Relaxed structures: MgGeAs2

In MgGeAs2, one Mg atom in 8 was replaced by Ti or Co. All runs used one cell of 32 atoms, in which the atoms and the lattice relaxed.

Ti substituting for Mg in MgGeAs2 (I-42d), 1 in 8, spin-polarized, relaxed in HSE06:
{"group": "I-4", "cell": {"a": 8.439, "c": 22.225}, "sites": [["As", "8g", 0.0119, 0.7627, 0.3126], ["As", "8g", 0.0128, 0.7629, 0.8123], ["As", "8g", 0.0131, 0.2626, 0.5628], ["As", "8g", 0.0142, 0.2613, 0.0615], ["Ge", "4e", 0, 0, 0.2501], ["Ge", "4f", 0, 0.5, 0.5007], ["Ge", "8g", 0.2497, 0.7501, 0.3747], ["Mg", "2b", 0, 0, 0.5], ["Mg", "2c", 0, 0.5, 0.25], ["Mg", "2d", 0, 0.5, 0.75], ["Mg", "8g", 0.249, 0.2492, 0.8754], ["Ti", "2a", 0, 0, 0]]}

Ti substituting for Mg in MgGeAs2 (I-42d), 1 in 8, spin-polarized, relaxed in PBEsol:
{"group": "I-4", "cell": {"a": 8.41, "c": 22.203}, "sites": [["As", "8g", 0.0096, 0.7607, 0.3136], ["As", "8g", 0.0113, 0.7627, 0.8114], ["As", "8g", 0.0139, 0.2615, 0.5634], ["As", "8g", 0.0147, 0.2546, 0.0591], ["Ge", "4e", 0, 0, 0.2514], ["Ge", "4f", 0, 0.5, 0.5018], ["Ge", "8g", 0.2484, 0.2488, 0.1257], ["Mg", "2b", 0, 0, 0.5], ["Mg", "2c", 0, 0.5, 0.25], ["Mg", "2d", 0, 0.5, 0.75], ["Mg", "8g", 0.2461, 0.2479, 0.8765], ["Ti", "2a", 0, 0, 0]]}

Ti substituting for Mg in MgGeAs2 (I-42d), 1 in 8, spin-polarized, relaxed in r2SCAN:
{"group": "I-4", "cell": {"a": 8.419, "c": 22.267}, "sites": [["As", "8g", 0.0112, 0.7619, 0.3129], ["As", "8g", 0.0122, 0.7625, 0.812], ["As", "8g", 0.0131, 0.262, 0.563], ["As", "8g", 0.0135, 0.2587, 0.0608], ["Ge", "4e", 0, 0, 0.2505], ["Ge", "4f", 0, 0.5, 0.5011], ["Ge", "8g", 0.2495, 0.2498, 0.1254], ["Mg", "2b", 0, 0, 0.5], ["Mg", "2c", 0, 0.5, 0.25], ["Mg", "2d", 0, 0.5, 0.75], ["Mg", "8g", 0.2482, 0.2492, 0.8756], ["Ti", "2a", 0, 0, 0]]}

Co substituting for Mg in MgGeAs2 (I-42d), 1 in 8, spin-polarized, relaxed in HSE06:
{"group": "I-4", "cell": {"a": 8.379, "c": 22.267}, "sites": [["As", "8g", 0.0121, 0.7636, 0.8117], ["As", "8g", 0.0122, 0.2532, 0.059], ["As", "8g", 0.0129, 0.7604, 0.314], ["As", "8g", 0.0132, 0.2626, 0.5631], ["Co", "2a", 0, 0, 0], ["Ge", "4e", 0, 0, 0.2517], ["Ge", "4f", 0, 0.5, 0.501], ["Ge", "8g", 0.247, 0.2472, 0.1243], ["Mg", "2b", 0, 0, 0.5], ["Mg", "2c", 0, 0.5, 0.25], ["Mg", "2d", 0, 0.5, 0.75], ["Mg", "8g", 0.2478, 0.752, 0.1241]]}

Co substituting for Mg in MgGeAs2 (I-42d), 1 in 8, spin-polarized, relaxed in PBEsol:
{"group": "I-4", "cell": {"a": 8.333, "c": 22.202}, "sites": [["As", "8g", 0.0104, 0.7639, 0.8107], ["As", "8g", 0.0112, 0.7575, 0.3156], ["As", "8g", 0.0116, 0.2405, 0.0554], ["As", "8g", 0.0146, 0.2623, 0.5635], ["Co", "2a", 0, 0, 0], ["Ge", "4e", 0, 0, 0.2536], ["Ge", "4f", 0, 0.5, 0.501], ["Ge", "8g", 0.243, 0.2446, 0.1241], ["Mg", "2b", 0, 0, 0.5], ["Mg", "2c", 0, 0.5, 0.25], ["Mg", "2d", 0, 0.5, 0.75], ["Mg", "8g", 0.245, 0.2462, 0.8774]]}

Co substituting for Mg in MgGeAs2 (I-42d), 1 in 8, spin-polarized, relaxed in r2SCAN:
{"group": "I-4", "cell": {"a": 8.351, "c": 22.28}, "sites": [["As", "8g", 0.0114, 0.7635, 0.8113], ["As", "8g", 0.0117, 0.2485, 0.0577], ["As", "8g", 0.0121, 0.7591, 0.3146], ["As", "8g", 0.0133, 0.2622, 0.5633], ["Co", "2a", 0, 0, 0], ["Ge", "4e", 0, 0, 0.2523], ["Ge", "4f", 0, 0.5, 0.5012], ["Ge", "8g", 0.2458, 0.2463, 0.1242], ["Mg", "2b", 0, 0, 0.5], ["Mg", "2c", 0, 0.5, 0.25], ["Mg", "2d", 0, 0.5, 0.75], ["Mg", "8g", 0.2468, 0.2472, 0.8763]]}
